Relaxed structures: Ru7Co5

The amount of Fe in Ru7Co5 was varied, by putting it in place of one Ru atom (site 5 of 7) in cells of 36 and 12 atoms. In each cell the atoms and the lattice relaxed.

Ru7Co5 (P3m1), spin-polarized, not the ground state, relaxed in r2SCAN:
{"group": "P3m1", "cell": {"a": 2.652, "c": 24.733}, "sites": [["Co", "1b", "1/3", "2/3", 0.0375], ["Co", "1b", "1/3", "2/3", 0.5406], ["Co", "1b", "1/3", "2/3", 0.871], ["Co", "1c", "2/3", "1/3", 0.4644], ["Co", "1c", "2/3", "1/3", 0.7948], ["Ru", "1b", "1/3", "2/3", 0.2069], ["Ru", "1b", "1/3", "2/3", 0.3797], ["Ru", "1b", "1/3", "2/3", 0.7099], ["Ru", "1c", "2/3", "1/3", 0.1207], ["Ru", "1c", "2/3", "1/3", 0.2941], ["Ru", "1c", "2/3", "1/3", 0.6254], ["Ru", "1c", "2/3", "1/3", 0.9552]]}

Ru7Co5 (P3m1), spin-polarized, not the ground state, relaxed in PBEsol:
{"group": "P3m1", "cell": {"a": 2.635, "c": 24.387}, "sites": [["Co", "1b", "1/3", "2/3", 0.0359], ["Co", "1b", "1/3", "2/3", 0.5419], ["Co", "1b", "1/3", "2/3", 0.8717], ["Co", "1c", "2/3", "1/3", 0.4647], ["Co", "1c", "2/3", "1/3", 0.7945], ["Ru", "1b", "1/3", "2/3", 0.2062], ["Ru", "1b", "1/3", "2/3", 0.3816], ["Ru", "1b", "1/3", "2/3", 0.7115], ["Ru", "1c", "2/3", "1/3", 0.1189], ["Ru", "1c", "2/3", "1/3", 0.2944], ["Ru", "1c", "2/3", "1/3", 0.625], ["Ru", "1c", "2/3", "1/3", 0.9537]]}

Ru7Co5 (P3m1), spin-polarized, not the ground state, relaxed in r2SCAN+rVV10:
{"group": "P3m1", "cell": {"a": 2.645, "c": 24.658}, "sites": [["Co", "1b", "1/3", "2/3", 0.0374], ["Co", "1b", "1/3", "2/3", 0.5406], ["Co", "1b", "1/3", "2/3", 0.871], ["Co", "1c", "2/3", "1/3", 0.4644], ["Co", "1c", "2/3", "1/3", 0.7948], ["Ru", "1b", "1/3", "2/3", 0.2069], ["Ru", "1b", "1/3", "2/3", 0.3798], ["Ru", "1b", "1/3", "2/3", 0.71], ["Ru", "1c", "2/3", "1/3", 0.1205], ["Ru", "1c", "2/3", "1/3", 0.2941], ["Ru", "1c", "2/3", "1/3", 0.6253], ["Ru", "1c", "2/3", "1/3", 0.9552]]}

Ru7Co5 (P3m1), spin-polarized, not the ground state, relaxed in HSE06 (doubtful):
{"group": "P3m1", "cell": {"a": 2.672, "c": 25.271}, "sites": [["Co", "1b", "1/3", "2/3", 0.0401], ["Co", "1b", "1/3", "2/3", 0.5389], ["Co", "1b", "1/3", "2/3", 0.8696], ["Co", "1c", "2/3", "1/3", 0.4624], ["Co", "1c", "2/3", "1/3", 0.7933], ["Ru", "1b", "1/3", "2/3", 0.21], ["Ru", "1b", "1/3", "2/3", 0.3755], ["Ru", "1b", "1/3", "2/3", 0.706], ["Ru", "1c", "2/3", "1/3", 0.1275], ["Ru", "1c", "2/3", "1/3", 0.2928], ["Ru", "1c", "2/3", "1/3", 0.6264], ["Ru", "1c", "2/3", "1/3", 0.9574]]}

Fe substituting for Ru (site 5 of 7) in Ru7Co5 (P3m1), 4.76% Fe, spin-polarized, not the ground state, relaxed in r2SCAN:
{"group": "P31m", "cell": {"a": 4.581, "c": 24.767}, "sites": [["Co", "1a", 0, 0, 0.2062], ["Co", "1a", 0, 0, 0.5364], ["Co", "2b", "1/3", "2/3", 0.2047], ["Co", "2b", "1/3", "2/3", 0.535], ["Co", "3c", 0, 0.3249, 0.4592], ["Co", "3c", 0, 0.3327, 0.129], ["Co", "3c", 0, 0.3334, 0.9625], ["Fe", "1a", 0, 0, 0.3754], ["Ru", "1a", 0, 0, 0.0446], ["Ru", "1a", 0, 0, 0.706], ["Ru", "1a", 0, 0, 0.8794], ["Ru", "2b", "1/3", "2/3", 0.0447], ["Ru", "2b", "1/3", "2/3", 0.3748], ["Ru", "2b", "1/3", "2/3", 0.7059], ["Ru", "2b", "1/3", "2/3", 0.8795], ["Ru", "3c", 0, 0.3303, 0.2904], ["Ru", "3c", 0, 0.3333, 0.793], ["Ru", "3c", 0, 0.3337, 0.6201]]}

Fe substituting for Ru (site 5 of 7) in Ru7Co5 (P3m1), 4.76% Fe, spin-polarized, not the ground state, relaxed in PBEsol:
{"group": "P31m", "cell": {"a": 4.548, "c": 24.373}, "sites": [["Co", "1a", 0, 0, 0.4653], ["Co", "1a", 0, 0, 0.7936], ["Co", "2b", "1/3", "2/3", 0.4659], ["Co", "2b", "1/3", "2/3", 0.7935], ["Co", "3c", 0, 0.3247, 0.5432], ["Co", "3c", 0, 0.3331, 0.0355], ["Co", "3c", 0, 0.3336, 0.871], ["Fe", "1a", 0, 0, 0.6262], ["Ru", "1a", 0, 0, 0.1186], ["Ru", "1a", 0, 0, 0.2949], ["Ru", "1a", 0, 0, 0.9533], ["Ru", "2b", "1/3", "2/3", 0.1186], ["Ru", "2b", "1/3", "2/3", 0.2949], ["Ru", "2b", "1/3", "2/3", 0.6247], ["Ru", "2b", "1/3", "2/3", 0.9532], ["Ru", "3c", 0, 0.3294, 0.7101], ["Ru", "3c", 0, 0.3333, 0.2064], ["Ru", "3c", 0, 0.3337, 0.3826]]}

Fe substituting for Ru (site 5 of 7) in Ru7Co5 (P3m1), 4.76% Fe, spin-polarized, not the ground state, relaxed in r2SCAN+rVV10:
{"group": "P31m", "cell": {"a": 4.569, "c": 24.693}, "sites": [["Co", "1a", 0, 0, 0.2062], ["Co", "1a", 0, 0, 0.5364], ["Co", "2b", "1/3", "2/3", 0.2048], ["Co", "2b", "1/3", "2/3", 0.5349], ["Co", "3c", 0, 0.3244, 0.4591], ["Co", "3c", 0, 0.3325, 0.129], ["Co", "3c", 0, 0.3336, 0.9626], ["Fe", "1a", 0, 0, 0.3753], ["Ru", "1a", 0, 0, 0.0446], ["Ru", "1a", 0, 0, 0.706], ["Ru", "1a", 0, 0, 0.8796], ["Ru", "2b", "1/3", "2/3", 0.0448], ["Ru", "2b", "1/3", "2/3", 0.3749], ["Ru", "2b", "1/3", "2/3", 0.7059], ["Ru", "2b", "1/3", "2/3", 0.8797], ["Ru", "3c", 0, 0.3303, 0.2903], ["Ru", "3c", 0, 0.3333, 0.793], ["Ru", "3c", 0, 0.3337, 0.6199]]}

Fe substituting for Ru (site 5 of 7) in Ru7Co5 (P3m1), 4.76% Fe, spin-polarized, not the ground state, relaxed in HSE06 (doubtful):
{"group": "P31m", "cell": {"a": 4.628, "c": 25.283}, "sites": [["Co", "1a", 0, 0, 0.4614], ["Co", "1a", 0, 0, 0.7932], ["Co", "2b", "1/3", "2/3", 0.4621], ["Co", "2b", "1/3", "2/3", 0.794], ["Co", "3c", 0, 0.6667, 0.0406], ["Co", "3c", 0, 0.6677, 0.8701], ["Co", "3c", 0, 0.6696, 0.5384], ["Fe", "1a", 0, 0, 0.6244], ["Ru", "1a", 0, 0, 0.1276], ["Ru", "1a", 0, 0, 0.2929], ["Ru", "1a", 0, 0, 0.9577], ["Ru", "2b", "1/3", "2/3", 0.1277], ["Ru", "2b", "1/3", "2/3", 0.2928], ["Ru", "2b", "1/3", "2/3", 0.626], ["Ru", "2b", "1/3", "2/3", 0.9577], ["Ru", "3c", 0, 0.6662, 0.3752], ["Ru", "3c", 0, 0.6666, 0.21], ["Ru", "3c", 0, 0.6683, 0.7066]]}

Fe substituting for Ru (site 5 of 7) in Ru7Co5 (P3m1), 14.3% Fe, spin-polarized, not the ground state, relaxed in r2SCAN:
12
Lattice="2.6483 0 0 -1.3242 2.2935 0 0 0 24.5831" pbc="T T T"
Co 0 1.529 0.916
Ru 1.324 0.764 2.972
Ru 0 1.529 5.104
Ru 1.324 0.764 7.263
Ru 0 1.529 9.392
Co 1.324 0.764 11.446
Co 0 1.529 13.399
Fe 1.324 0.764 15.282
Ru 0 1.529 17.399
Co 1.324 0.764 19.486
Co 0 1.529 21.377
Ru 1.324 0.764 23.461

Fe substituting for Ru (site 5 of 7) in Ru7Co5 (P3m1), 14.3% Fe, spin-polarized, not the ground state, relaxed in PBEsol (doubtful):
12
Lattice="2.6165 0 0 -1.3083 2.266 0 0 0 24.1941" pbc="T T T"
Co 0 1.511 0.844
Ru 1.308 0.755 2.876
Ru 0 1.511 5.015
Ru 1.308 0.755 7.172
Ru 0 1.511 9.311
Co 1.308 0.755 11.347
Co 0 1.511 13.236
Fe 1.308 0.755 15.123
Ru 0 1.511 17.078
Co 1.308 0.755 19.12
Co 0 1.511 21.015
Ru 1.308 0.755 23.027

Fe substituting for Ru (site 5 of 7) in Ru7Co5 (P3m1), 14.3% Fe, spin-polarized, not the ground state, relaxed in r2SCAN+rVV10:
12
Lattice="2.641 0 0 -1.3205 2.2872 0 0 0 24.5095" pbc="T T T"
Co 0 1.525 0.911
Ru 1.32 0.762 2.959
Ru 0 1.525 5.088
Ru 1.32 0.762 7.242
Ru 0 1.525 9.367
Co 1.32 0.762 11.415
Co 0 1.525 13.362
Fe 1.32 0.762 15.24
Ru 0 1.525 17.347
Co 1.32 0.762 19.427
Co 0 1.525 21.312
Ru 1.32 0.762 23.388
